Relaxed structures: HfSnSe4

The amount of Nb in HfSnSe4 was varied, by putting it in place of one Sn atom in cells of 36 and 24 atoms. In each cell the atoms and the lattice relaxed.

HfSnSe4 (P-3m1), relaxed in vdW-DF (SIESTA):
{"group": "P-3m1", "cell": {"a": 3.916, "c": 26.221}, "sites": [["Hf", "2c", 0, 0, 0.1231], ["Se", "2d", "1/3", "2/3", 0.182], ["Se", "2d", "1/3", "2/3", 0.4367], ["Se", "2d", "1/3", "2/3", 0.6894], ["Se", "2d", "1/3", "2/3", 0.9359], ["Sn", "2c", 0, 0, 0.3737]]}

Nb substituting for Sn in HfSnSe4 (P-3m1), 16.7% Nb, relaxed in r2SCAN+D3(BJ) (VASP):
{"group": "P31m", "cell": {"a": 6.553, "c": 24.802}, "sites": [["Hf", "1a", 0, 0, 0.1241], ["Hf", "1a", 0, 0, 0.8752], ["Hf", "2b", "1/3", "2/3", 0.1241], ["Hf", "2b", "1/3", "2/3", 0.8753], ["Nb", "1a", 0, 0, 0.612], ["Se", "3c", 0, 0.3298, 0.5626], ["Se", "3c", 0, 0.3333, 0.0622], ["Se", "3c", 0, 0.3335, 0.3113], ["Se", "3c", 0, 0.3337, 0.8134], ["Se", "3c", 0, 0.6667, 0.1862], ["Se", "3c", 0, 0.6669, 0.9373], ["Se", "3c", 0, 0.6669, 0.4394], ["Se", "3c", 0, 0.6957, 0.6876], ["Sn", "1a", 0, 0, 0.3752], ["Sn", "2b", "1/3", "2/3", 0.3753], ["Sn", "2b", "1/3", "2/3", 0.6321]]}

Nb substituting for Sn in HfSnSe4 (P-3m1), 16.7% Nb, relaxed in rev-vdW-DF2 (VASP):
{"group": "P31m", "cell": {"a": 6.572, "c": 24.576}, "sites": [["Hf", "1a", 0, 0, 0.124], ["Hf", "1a", 0, 0, 0.8752], ["Hf", "2b", "1/3", "2/3", 0.124], ["Hf", "2b", "1/3", "2/3", 0.8754], ["Nb", "1a", 0, 0, 0.6109], ["Se", "3c", 0, 0.2977, 0.6891], ["Se", "3c", 0, 0.333, 0.4414], ["Se", "3c", 0, 0.3331, 0.9387], ["Se", "3c", 0, 0.3334, 0.1873], ["Se", "3c", 0, 0.6662, 0.8121], ["Se", "3c", 0, 0.6665, 0.3094], ["Se", "3c", 0, 0.6667, 0.0607], ["Se", "3c", 0, 0.6717, 0.5607], ["Sn", "1a", 0, 0, 0.3753], ["Sn", "2b", "1/3", "2/3", 0.3754], ["Sn", "2b", "1/3", "2/3", 0.6331]]}

Nb substituting for Sn in HfSnSe4 (P-3m1), 16.7% Nb, relaxed in vdW-DF (SIESTA):
{"group": "P31m", "cell": {"a": 6.771, "c": 26.185}, "sites": [["Hf", "1a", 0, 0, 0.1234], ["Hf", "1a", 0, 0, 0.8765], ["Hf", "2b", "1/3", "2/3", 0.1233], ["Hf", "2b", "1/3", "2/3", 0.8765], ["Nb", "1a", 0, 0, 0.3893], ["Se", "3c", 0, 0.2964, 0.313], ["Se", "3c", 0, 0.3332, 0.5627], ["Se", "3c", 0, 0.3332, 0.0641], ["Se", "3c", 0, 0.3333, 0.8173], ["Se", "3c", 0, 0.6664, 0.1825], ["Se", "3c", 0, 0.6666, 0.6891], ["Se", "3c", 0, 0.6667, 0.9357], ["Se", "3c", 0, 0.676, 0.4362], ["Sn", "1a", 0, 0, 0.6259], ["Sn", "2b", "1/3", "2/3", 0.3658], ["Sn", "2b", "1/3", "2/3", 0.6259]]}
